Relaxed structures: Sr2MnCu3Ge4

In Sr2MnCu3Ge4, one Sr atom in 6 was replaced by Y, Ba or Ta. All runs used one cell of 30 atoms, in which the atoms and the lattice relaxed.

Sr2MnCu3Ge4 (C222), spin-polarized, relaxed in r2SCAN:
{"group": "C222", "cell": {"a": 5.998, "b": 6.012, "c": 10.446}, "sites": [["Cu", "2b", 0, 0.5, 0], ["Cu", "4k", 0.25, 0.25, 0.3727], ["Ge", "2c", 0, 0.5, 0.5], ["Ge", "2d", 0, 0, 0.5], ["Ge", "4k", 0.25, 0.25, 0.1312], ["Mn", "2a", 0, 0, 0], ["Sr", "4k", 0.25, 0.25, 0.7477]]}

Sr2MnCu3Ge4 (C222), spin-polarized, relaxed in PBEsol:
{"group": "C222", "cell": {"a": 5.931, "b": 5.941, "c": 10.29}, "sites": [["Cu", "2b", 0, 0.5, 0], ["Cu", "4k", 0.25, 0.25, 0.37], ["Ge", "2c", 0, 0.5, 0.5], ["Ge", "2d", 0, 0, 0.5], ["Ge", "4k", 0.25, 0.25, 0.1275], ["Mn", "2a", 0, 0, 0], ["Sr", "4k", 0.25, 0.25, 0.7484]]}

Y substituting for Sr in Sr2MnCu3Ge4 (C222), 1 in 6, spin-polarized, relaxed in r2SCAN:
30
Lattice="4.1984 4.2036 0 -8.3884 4.1951 0 0 0 10.5107" pbc="T T T"
Mn -0.016 0.02 0.016
Cu -2.068 2.082 0.034
Cu 2.071 2.118 0.034
Mn -4.193 4.198 0.017
Mn 0.019 4.181 0.016
Cu -2.094 6.3 0.016
Ge -6.332 4.241 1.421
Ge -2.053 4.154 1.421
Ge 2.101 4.202 1.447
Y 0.001 2.1 2.64
Sr -4.209 2.109 2.658
Sr -4.176 6.287 2.658
Cu -6.33 4.239 3.888
Cu -2.055 4.157 3.888
Cu 2.101 4.202 3.87
Ge -0.019 0.041 5.232
Ge -2.058 2.08 5.232
Ge 2.061 2.121 5.232
Ge -4.193 4.198 5.231
Ge 0.022 4.159 5.232
Ge -2.094 6.3 5.23
Cu 0.001 2.1 6.626
Cu -4.2 6.305 6.587
Cu 0.012 6.294 6.587
Sr -6.284 4.191 7.847
Sr -2.102 4.205 7.847
Sr 2.101 4.202 7.848
Ge 0.001 2.1 9.111
Ge -4.204 6.314 9.131
Ge 0.017 6.286 9.131

Y substituting for Sr in Sr2MnCu3Ge4 (C222), 1 in 6, spin-polarized, relaxed in PBEsol:
30
Lattice="4.1657 4.163 0 -8.3254 4.1571 0 0 0 10.308" pbc="T T T"
Mn -0.018 0.029 0.023
Cu -2.051 2.06 0.029
Cu 2.053 2.101 0.029
Mn 0.02 4.133 0.023
Mn -4.162 4.159 0.018
Cu -2.079 6.241 0.015
Ge -2.04 4.124 1.347
Ge -6.284 4.194 1.347
Ge 2.084 4.162 1.379
Sr -4.172 2.088 2.593
Y 0.001 2.081 2.59
Sr -4.151 6.23 2.593
Cu -2.046 4.125 3.792
Cu -6.277 4.194 3.792
Cu 2.084 4.162 3.781
Ge -0.015 0.032 5.128
Ge -2.052 2.066 5.133
Ge 2.054 2.095 5.133
Ge 0.017 4.129 5.128
Ge -4.162 4.159 5.131
Ge -2.079 6.241 5.13
Cu 0.001 2.081 6.505
Cu -4.166 6.245 6.485
Cu 0.009 6.236 6.485
Sr -6.238 4.154 7.709
Sr -2.086 4.164 7.709
Sr 2.084 4.162 7.703
Ge 0.001 2.081 8.969
Ge 0.015 6.219 8.997
Ge -4.173 6.262 8.997

Ba substituting for Sr in Sr2MnCu3Ge4 (C222), 1 in 6, spin-polarized, relaxed in r2SCAN:
30
Lattice="4.2779 4.2755 0 -8.5404 4.2602 0 0 0 10.4703" pbc="T T T"
Ge 2.141 4.273 1.322
Ge -6.383 4.239 1.355
Ge -2.152 4.292 1.355
Sr -4.268 2.132 2.639
Sr -4.267 6.399 2.639
Ba 0.003 2.135 2.656
Cu -6.38 4.239 3.917
Cu -2.155 4.292 3.917
Cu 2.141 4.273 3.944
Ge -4.268 4.265 5.249
Ge -2.173 2.148 5.26
Ge -0.012 4.308 5.257
Ge -6.363 6.382 5.26
Ge -2.129 6.403 5.251
Ge -4.246 8.498 5.257
Cu 0.003 2.135 6.541
Cu -4.282 2.142 6.581
Cu -4.253 6.389 6.581
Sr -6.406 4.265 7.834
Sr -2.129 4.265 7.834
Sr 2.141 4.273 7.831
Ge -4.279 2.14 9.087
Ge 0.003 2.135 9.104
Ge -4.256 6.39 9.087
Cu -2.156 2.147 10.444
Cu -6.379 6.384 10.444
Mn -4.268 4.265 10.458
Mn -0.01 4.287 10.451
Cu -2.129 6.403 10.458
Mn -4.248 8.519 10.451

Ba substituting for Sr in Sr2MnCu3Ge4 (C222), 1 in 6, spin-polarized, relaxed in PBEsol:
30
Lattice="4.2205 4.2187 0 -8.4344 4.2121 0 0 0 10.3218" pbc="T T T"
Ge -6.303 4.195 1.301
Ge -2.129 4.233 1.301
Ge 2.111 4.218 1.271
Sr -4.217 2.107 2.596
Ba 0.001 2.108 2.61
Sr -4.216 6.322 2.596
Cu -6.304 4.193 3.832
Cu -2.129 4.236 3.832
Cu 2.111 4.218 3.849
Ge -2.137 2.119 5.183
Ge -4.216 4.214 5.176
Ge -0.011 4.244 5.179
Ge -6.295 6.31 5.183
Ge -2.106 6.324 5.176
Ge -4.2 8.403 5.179
Cu -4.226 2.114 6.511
Cu 0.001 2.108 6.484
Cu -4.206 6.315 6.511
Sr -6.327 4.215 7.73
Sr -2.105 4.214 7.73
Sr 2.111 4.218 7.729
Ge -4.225 2.118 8.996
Ge 0.001 2.108 9.012
Ge -4.207 6.311 8.996
Cu -2.128 2.12 10.3
Mn -4.216 4.214 10.31
Mn -0.012 4.232 10.304
Cu -6.304 6.308 10.3
Cu -2.106 6.324 10.311
Mn -4.2 8.416 10.304

Ta substituting for Sr in Sr2MnCu3Ge4 (C222), 1 in 6, spin-polarized, relaxed in r2SCAN (doubtful: the result may have an error that comes from the set-up or the analysis):
30
Lattice="4.1628 4.135 0 -8.2991 4.108 0 0 0 10.6062" pbc="T T T"
Cu -2.045 2.018 0.032
Cu 2.054 2.107 0.032
Cu -2.064 6.184 0.048
Mn -0.028 0.098 0.074
Mn 0.036 4.028 0.074
Mn -4.145 4.117 0.057
Ge -1.984 4.002 1.49
Ge 2.086 4.13 1.509
Ge -6.306 4.232 1.49
Ta 0.004 2.063 2.059
Sr -4.121 6.181 2.699
Sr -0.007 6.188 2.699
Cu -1.98 4.017 3.918
Cu 2.086 4.13 3.889
Cu -6.31 4.217 3.918
Ge -0.033 0.033 5.282
Ge -2.043 2.018 5.294
Ge 2.052 2.108 5.294
Ge -4.145 4.117 5.273
Ge 0.042 4.093 5.282
Ge -2.064 6.184 5.271
Cu -4.157 2.058 6.704
Cu 0.004 2.063 6.707
Cu -4.133 6.176 6.704
Sr -6.206 4.104 7.931
Sr -2.084 4.13 7.931
Sr 2.086 4.13 7.936
Ge 0.004 2.063 9.162
Ge 0.027 6.14 9.259
Ge -4.154 6.229 9.259

Ta substituting for Sr in Sr2MnCu3Ge4 (C222), 1 in 6, spin-polarized, relaxed in PBEsol (doubtful: the result may have an error that comes from the set-up or the analysis):
30
Lattice="4.1306 4.0692 0 -8.2448 4.0527 0 0 0 10.4499" pbc="T T T"
Cu -2.044 1.984 0.024
Cu 2.049 2.08 0.024
Mn -0.026 0.12 0.107
Mn 0.031 3.944 0.107
Mn -4.12 4.058 0.051
Cu -2.054 6.093 0.058
Ge -1.996 3.965 1.415
Ge -6.243 4.152 1.415
Ge 2.068 4.066 1.458
Ta 0.003 2.032 2.028
Sr -4.102 6.095 2.641
Sr -0.007 6.09 2.641
Cu -1.972 3.953 3.825
Cu 2.068 4.066 3.816
Cu -6.267 4.163 3.825
Ge -0.027 0.037 5.19
Ge -2.04 1.995 5.232
Ge 2.045 2.069 5.232
Ge 0.032 4.026 5.19
Ge -4.12 4.058 5.181
Ge -2.054 6.093 5.184
Cu 0.003 2.032 6.632
Cu -4.098 6.09 6.627
Cu -0.01 6.096 6.627
Sr -6.165 4.054 7.833
Sr -2.075 4.063 7.833
Sr 2.068 4.066 7.829
Ge 0.003 2.032 9.061
Ge 0.012 6.037 9.156
Ge -4.12 6.148 9.156
